Relaxed structures: Nb2W5

Films of Nb2W5 with (0001) faces were cut to different thicknesses. Each has the bulk's composition, and bare surfaces. Indices refer to the conventional cell of the ordered crystal (R-3m). On the cubic axes of the simpler crystal in which Nb and W aren't told apart, (0001) is of the type {111}. The in-plane lattice was held at the bulk's, and all atoms relaxed.

Nb2W5 (R-3m), relaxed in r2SCAN+SOC:
{"group": "R-3m", "cell": {"a": 4.524, "c": 19.458}, "sites": [["Nb", "6c", 0, 0, 0.2855], ["W", "3a", 0, 0, 0], ["W", "6c", 0, 0, 0.1418], ["W", "6c", 0, 0, 0.4308]]}

The (0001) surface of Nb2W5 (R-3m), 6.4 Å film, relaxed in r2SCAN:
7
Lattice="4.5224 0 0 -2.2612 3.9165 0 0 0 18.4899" pbc="T T F"
W 2.261 1.306 6.691
W 0 2.611 7.427
Nb 0 0 8.259
W 2.261 1.306 9.245
Nb 0 2.611 10.231
W 0 0 11.063
W 2.261 1.306 11.799

The (0001) surface of Nb2W5 (R-3m), 6.4 Å film, relaxed in PBEsol:
7
Lattice="4.4977 0 0 -2.2488 3.8951 0 0 0 18.4899" pbc="T T F"
W 2.249 1.298 6.705
W 0 2.597 7.437
Nb 0 0 8.261
W 2.249 1.298 9.245
Nb 0 2.597 10.228
W 0 0 11.053
W 2.249 1.298 11.785

The (0001) surface of Nb2W5 (R-3m), 6.4 Å film, relaxed in r2SCAN+SOC:
7
Lattice="4.5239 0 0 -2.262 3.9178 0 0 0 18.4899" pbc="T T F"
W 2.262 1.306 6.691
W 0 2.612 7.428
Nb 0 0 8.258
W 2.262 1.306 9.245
Nb 0 2.612 10.232
W 0 0 11.062
W 2.262 1.306 11.799

The (0001) surface of Nb2W5 (R-3m), 12.9 Å film, relaxed in r2SCAN+SOC:
14
Lattice="4.5239 0 0 -2.262 3.9178 0 0 0 24.9359" pbc="T T F"
W 2.262 1.306 6.717
W 0 2.612 7.406
Nb 0 0 8.188
W 2.262 1.306 9.232
Nb 0 2.612 10.142
W 0 0 11.13
W 2.262 1.306 11.989
W 0 2.612 12.947
W 0 0 13.806
Nb 2.262 1.306 14.794
W 0 2.612 15.703
Nb 0 0 16.748
W 2.262 1.306 17.53
W 0 2.612 18.219

The (0001) surface of Nb2W5 (R-3m), 19.3 Å film, relaxed in r2SCAN:
21
Lattice="4.5224 0 0 -2.2612 3.9165 0 0 0 31.382" pbc="T T F"
W 2.261 1.306 6.69
W 0 2.611 7.381
Nb 0 0 8.171
W 2.261 1.306 9.204
Nb 0 2.611 10.115
W 0 0 11.106
W 2.261 1.306 11.972
W 0 2.611 12.933
W 0 0 13.79
Nb 2.261 1.306 14.756
W 0 2.611 15.691
Nb 0 0 16.626
W 2.261 1.306 17.592
W 0 2.611 18.449
W 0 0 19.41
W 2.261 1.306 20.276
Nb 0 2.611 21.267
W 0 0 22.178
Nb 2.261 1.306 23.211
W 0 2.611 24.001
W 0 0 24.692

The (0001) surface of Nb2W5 (R-3m), 19.3 Å film, relaxed in PBEsol:
21
Lattice="4.4977 0 0 -2.2488 3.8951 0 0 0 31.382" pbc="T T F"
W 2.249 1.298 6.75
W 0 2.597 7.436
Nb 0 0 8.216
W 2.249 1.298 9.256
Nb 0 2.597 10.153
W 0 0 11.13
W 2.249 1.298 11.999
W 0 2.597 12.949
W 0 0 13.809
Nb 2.249 1.298 14.762
W 0 2.597 15.691
Nb 0 0 16.62
W 2.249 1.298 17.573
W 0 2.597 18.433
W 0 0 19.383
W 2.249 1.298 20.252
Nb 0 2.597 21.229
W 0 0 22.126
Nb 2.249 1.298 23.166
W 0 2.597 23.946
W 0 0 24.632

The (0001) surface of Nb2W5 (R-3m), 19.3 Å film, relaxed in r2SCAN+SOC:
21
Lattice="4.5239 0 0 -2.262 3.9178 0 0 0 31.382" pbc="T T F"
W 2.262 1.306 6.689
W 0 2.612 7.38
Nb 0 0 8.166
W 2.262 1.306 9.206
Nb 0 2.612 10.116
W 0 0 11.104
W 2.262 1.306 11.972
W 0 2.612 12.931
W 0 0 13.79
Nb 2.262 1.306 14.755
W 0 2.612 15.691
Nb 0 0 16.627
W 2.262 1.306 17.592
W 0 2.612 18.451
W 0 0 19.41
W 2.262 1.306 20.278
Nb 0 2.612 21.266
W 0 0 22.176
Nb 2.262 1.306 23.216
W 0 2.612 24.002
W 0 0 24.693
